Relaxed structures: ScIn2Al2N5

In ScIn2Al2N5, every In atom was replaced by Ga or Y. Each began in the structure of ScIn2Al2N5, and the atoms and the lattice relaxed within its symmetry.

ScIn2Al2N5 (R3m), relaxed in MS2 (VASP):
{"group": "R3m", "cell": {"a": 3.332, "c": 41.395}, "sites": [["Al", "3a", 0, 0, 0.6043], ["Al", "3a", 0, 0, 0.997], ["In", "3a", 0, 0, 0.205], ["In", "3a", 0, 0, 0.3961], ["N", "3a", 0, 0, 0.0418], ["N", "3a", 0, 0, 0.258], ["N", "3a", 0, 0, 0.4481], ["N", "3a", 0, 0, 0.6499], ["N", "3a", 0, 0, 0.8502], ["Sc", "3a", 0, 0, 0.7995]]}

ScIn2Al2N5 (R3m), relaxed in PBE (CP2K):
{"group": "R3m", "cell": {"a": 3.367, "c": 41.687}, "sites": [["Al", "3a", 0, 0, 0.6043], ["Al", "3a", 0, 0, 0.9971], ["In", "3a", 0, 0, 0.2046], ["In", "3a", 0, 0, 0.3963], ["N", "3a", 0, 0, 0.042], ["N", "3a", 0, 0, 0.2578], ["N", "3a", 0, 0, 0.4488], ["N", "3a", 0, 0, 0.6499], ["N", "3a", 0, 0, 0.8497], ["Sc", "3a", 0, 0, 0.7994]]}

ScGa2Al2N5 (R3m), relaxed in MS2 (VASP):
{"group": "R3m", "cell": {"a": 3.18, "c": 39.414}, "sites": [["Al", "3a", 0, 0, 0.0016], ["Al", "3a", 0, 0, 0.3981], ["Ga", "3a", 0, 0, 0.604], ["Ga", "3a", 0, 0, 0.7957], ["N", "3a", 0, 0, 0.1457], ["N", "3a", 0, 0, 0.35], ["N", "3a", 0, 0, 0.5549], ["N", "3a", 0, 0, 0.7461], ["N", "3a", 0, 0, 0.9539], ["Sc", "3a", 0, 0, 0.1999]]}

ScGa2Al2N5 (R3m), relaxed in PBE (CP2K):
{"group": "R3m", "cell": {"a": 3.223, "c": 39.8}, "sites": [["Al", "3a", 0, 0, 0.0017], ["Al", "3a", 0, 0, 0.398], ["Ga", "3a", 0, 0, 0.6037], ["Ga", "3a", 0, 0, 0.7959], ["N", "3a", 0, 0, 0.1465], ["N", "3a", 0, 0, 0.3499], ["N", "3a", 0, 0, 0.5541], ["N", "3a", 0, 0, 0.7458], ["N", "3a", 0, 0, 0.954], ["Sc", "3a", 0, 0, 0.2003]]}

ScY2Al2N5 (R3m), relaxed in MS2 (VASP):
{"group": "R3m", "cell": {"a": 3.394, "c": 42.657}, "sites": [["Al", "3a", 0, 0, 0.6058], ["Al", "3a", 0, 0, 0.9963], ["N", "3a", 0, 0, 0.0402], ["N", "3a", 0, 0, 0.2591], ["N", "3a", 0, 0, 0.4488], ["N", "3a", 0, 0, 0.65], ["N", "3a", 0, 0, 0.8497], ["Sc", "3a", 0, 0, 0.8001], ["Y", "3a", 0, 0, 0.2048], ["Y", "3a", 0, 0, 0.3951]]}

ScY2Al2N5 (R3m), relaxed in PBE (CP2K):
{"group": "R3m", "cell": {"a": 3.421, "c": 42.875}, "sites": [["Al", "3a", 0, 0, 0.0036], ["Al", "3a", 0, 0, 0.3944], ["N", "3a", 0, 0, 0.1506], ["N", "3a", 0, 0, 0.35], ["N", "3a", 0, 0, 0.5506], ["N", "3a", 0, 0, 0.7413], ["N", "3a", 0, 0, 0.9594], ["Sc", "3a", 0, 0, 0.1999], ["Y", "3a", 0, 0, 0.6045], ["Y", "3a", 0, 0, 0.7956]]}

ScY2Al2N5 (R3m), held on the lattice of ScIn2Al2N5, relaxed in PBEsol (VASP):
{"group": "R3m", "cell": {"a": 3.329, "c": 41.204}, "sites": [["Al", "3a", 0, 0, 0.6052], ["Al", "3a", 0, 0, 0.9959], ["N", "3a", 0, 0, 0.0405], ["N", "3a", 0, 0, 0.259], ["N", "3a", 0, 0, 0.4496], ["N", "3a", 0, 0, 0.6501], ["N", "3a", 0, 0, 0.8494], ["Sc", "3a", 0, 0, 0.8], ["Y", "3a", 0, 0, 0.2046], ["Y", "3a", 0, 0, 0.3957]]}

ScY2Al2N5 (R3m), held on the lattice of ScIn2Al2N5, relaxed in MS2 (VASP):
{"group": "R3m", "cell": {"a": 3.332, "c": 41.395}, "sites": [["Al", "3a", 0, 0, 0.6055], ["Al", "3a", 0, 0, 0.9959], ["N", "3a", 0, 0, 0.0401], ["N", "3a", 0, 0, 0.2594], ["N", "3a", 0, 0, 0.449], ["N", "3a", 0, 0, 0.6501], ["N", "3a", 0, 0, 0.8497], ["Sc", "3a", 0, 0, 0.8], ["Y", "3a", 0, 0, 0.205], ["Y", "3a", 0, 0, 0.3952]]}

ScY2Al2N5 (R3m), held on the lattice of ScIn2Al2N5, relaxed in PBE (CP2K):
{"group": "R3m", "cell": {"a": 3.367, "c": 41.686}, "sites": [["Al", "3a", 0, 0, 0.6053], ["Al", "3a", 0, 0, 0.996], ["N", "3a", 0, 0, 0.0404], ["N", "3a", 0, 0, 0.259], ["N", "3a", 0, 0, 0.4495], ["N", "3a", 0, 0, 0.6501], ["N", "3a", 0, 0, 0.8494], ["Sc", "3a", 0, 0, 0.8], ["Y", "3a", 0, 0, 0.2046], ["Y", "3a", 0, 0, 0.3955]]}
